Relaxed structures: In2GaAlTe4

Films of In2GaAlTe4 with (100) faces were cut to different thicknesses. Each has the bulk's composition, and bare surfaces. Indices refer to the conventional cell of the ordered crystal (C2). The in-plane lattice was held at the bulk's, and all atoms relaxed.

In2GaAlTe4 (C2), relaxed in r2SCAN:
{"group": "C2", "cell": {"a": 9.17, "b": 10.481, "c": 7.246, "beta": 129.01}, "sites": [["Al", "2b", 0, 0.6695, 0.5], ["Ga", "2a", 0, 0.4187, 0], ["In", "2a", 0, 0.996, 0], ["In", "2b", 0, 0.2471, 0.5], ["Te", "4c", 0.1988, 0.5313, 0.4244], ["Te", "4c", 0.222, 0.7809, 0.9213]]}

In2GaAlTe4 (C2), relaxed in PBEsol:
{"group": "C2", "cell": {"a": 8.97, "b": 10.116, "c": 7.146, "beta": 128.43}, "sites": [["Al", "2b", 0, 0.669, 0.5], ["Ga", "2a", 0, 0.4175, 0], ["In", "2a", 0, 0.0059, 0], ["In", "2b", 0, 0.2555, 0.5], ["Te", "4c", 0.2101, 0.5269, 0.4336], ["Te", "4c", 0.2185, 0.777, 0.9301]]}

The (100) surface of In2GaAlTe4 (C2), 7.0 Å film, relaxed in r2SCAN:
16
Lattice="7.2435 0 0 0 10.4851 0 0 0 19.5873" pbc="T T F"
Te 0.284 2.906 6.126
Te 4.317 0.083 6.697
In 1.265 5.474 7.087
In 5.973 7.964 7.714
Al 6.193 1.668 7.85
Ga 2.838 9.945 8.69
Te 4.46 3.104 9.304
Te 0.361 10.332 9.302
Te 0.874 5.089 10.285
Te 4.018 8.346 10.283
Ga 5.64 4.703 10.897
Al 2.284 6.911 11.737
In 2.505 2.722 11.874
In 7.213 0.232 12.5
Te 4.161 5.325 12.891
Te 0.95 8.148 13.461

The (100) surface of In2GaAlTe4 (C2), 7.0 Å film, relaxed in PBEsol:
16
Lattice="7.1458 0 0 0 10.1153 0 0 0 19.5873" pbc="T T F"
Te 0.386 2.888 6.147
Te 4.383 10.064 6.681
In 1.285 5.434 7.204
Al 6.165 1.623 7.826
In 5.989 7.551 7.894
Ga 2.932 9.6 8.74
Te 4.285 3.006 9.149
Te 0.43 9.963 9.328
Te 0.788 4.905 10.259
Te 4.078 8.063 10.438
Ga 5.432 4.542 10.847
In 2.375 2.493 11.694
Al 2.198 6.68 11.761
In 7.079 0.377 12.383
Te 3.981 5.006 12.906
Te 0.832 7.946 13.44

The (100) surface of In2GaAlTe4 (C2), 10.5 Å film, relaxed in r2SCAN:
24
Lattice="7.2435 0 0 0 10.4851 0 0 0 23.1014" pbc="T T F"
Te 0.136 3.356 6.07
Te 4.596 0.02 6.556
Al 6.317 1.744 7.649
In 2.17 4.843 7.562
In 6.452 8.155 7.81
Ga 3.186 10.478 8.736
Te 0.648 0.312 9.276
Te 4.454 2.488 9.539
Te 3.79 8.221 10.003
Te 0.334 5.319 10.185
In 2.03 2.83 11.551
Ga 5.652 3.972 11.551
Al 2.03 6.905 11.551
In 5.652 10.364 11.551
Te 3.726 5.319 12.917
Te 0.27 8.221 13.098
Te 6.849 2.488 13.562
Te 3.412 0.312 13.826
Ga 0.875 10.478 14.365
In 4.852 8.155 15.291
Al 4.987 1.744 15.453
In 1.891 4.843 15.54
Te 6.708 0.02 16.546
Te 3.924 3.356 17.031

The (100) surface of In2GaAlTe4 (C2), 10.5 Å film, relaxed in PBEsol:
24
Lattice="7.1458 0 0 0 10.1153 0 0 0 23.1014" pbc="T T F"
Te 0.331 3.29 6.166
Te 4.602 10.114 6.536
Al 6.298 1.687 7.677
In 2.342 4.705 7.756
In 6.439 7.771 7.895
Ga 3.198 0.005 8.717
Te 0.665 0.278 9.367
Te 4.376 2.453 9.513
Te 3.829 7.891 9.998
Te 0.355 5.152 10.126
In 2.003 2.638 11.551
Ga 5.576 3.885 11.551
Al 2.003 6.69 11.551
In 5.576 10.019 11.551
Te 3.651 5.152 12.975
Te 0.177 7.891 13.103
Te 6.776 2.453 13.589
Te 3.341 0.278 13.735
Ga 0.807 0.005 14.385
In 4.712 7.771 15.206
In 1.663 4.705 15.346
Al 4.853 1.687 15.424
Te 6.55 10.114 16.565
Te 3.674 3.29 16.936

The (100) surface of In2GaAlTe4 (C2), 17.6 Å film, relaxed in r2SCAN:
40
Lattice="7.2435 0 0 0 10.4851 0 0 0 30.1297" pbc="T T F"
Te 0.089 3.431 6.13
Te 4.339 0.541 6.483
In 5.416 5.569 7.454
In 2.219 4.864 7.663
Al 6.222 1.838 7.791
Ga 2.943 10.234 8.436
Te 0.611 0.39 9.321
Te 4.541 3.049 9.533
Te 3.836 8.29 9.895
Te 0.348 5.649 10.092
In 1.928 2.69 11.488
Ga 5.62 4.478 11.513
Al 2.046 7.168 11.471
In 5.631 10.48 11.61
Te 3.68 5.671 12.909
Te 0.229 8.245 13.077
Te 6.639 3.05 13.51
Te 3.16 0.405 13.654
Al 4.856 1.861 15.065
In 1.234 5.321 15.065
In 4.856 7.906 15.065
Ga 1.234 9.723 15.065
Te 6.552 0.405 16.476
Te 3.074 3.05 16.62
Te 2.24 8.245 17.052
Te 6.032 5.671 17.221
In 4.081 10.48 18.52
In 0.541 2.69 18.642
Ga 4.093 4.478 18.616
Al 0.423 7.168 18.659
Te 2.121 5.649 20.038
Te 5.876 8.29 20.235
Te 5.172 3.049 20.597
Te 1.858 0.39 20.808
Ga 6.769 10.234 21.694
Al 3.491 1.838 22.339
In 0.25 4.864 22.467
In 4.296 5.569 22.675
Te 5.373 0.541 23.647
Te 2.38 3.431 23.999

The (100) surface of In2GaAlTe4 (C2), 17.6 Å film, relaxed in PBEsol:
40
Lattice="7.1458 0 0 0 10.1153 0 0 0 30.1297" pbc="T T F"
Te 0.214 3.497 6.186
Te 4.509 0.377 6.513
In 5.424 5.449 7.656
Al 6.299 1.792 7.769
In 2.344 4.736 7.849
Ga 3.211 0.084 8.688
Te 0.742 0.467 9.424
Te 4.469 2.725 9.578
Te 3.929 8.017 9.983
Te 0.4 5.353 10.142
In 1.961 2.661 11.545
Al 2.092 6.935 11.52
Ga 5.556 4.227 11.587
In 5.659 0.043 11.653
Te 3.633 5.393 13.008
Te 0.178 7.88 13.093
Te 3.154 0.286 13.57
Te 6.661 2.855 13.573
Al 4.791 1.706 15.065
In 1.218 5.199 15.065
In 4.791 7.663 15.065
Ga 1.218 9.36 15.065
Te 6.427 0.286 16.559
Te 2.92 2.855 16.557
Te 2.258 7.88 17.036
Te 5.948 5.393 17.122
In 3.922 0.043 18.476
Ga 4.026 4.227 18.542
In 0.475 2.661 18.585
Al 0.344 6.935 18.609
Te 2.036 5.353 19.988
Te 5.652 8.017 20.147
Te 5.112 2.725 20.552
Te 1.693 0.467 20.706
Ga 6.371 0.084 21.441
In 0.091 4.736 22.281
Al 3.283 1.792 22.361
In 4.158 5.449 22.474
Te 5.073 0.377 23.617
Te 2.222 3.497 23.944
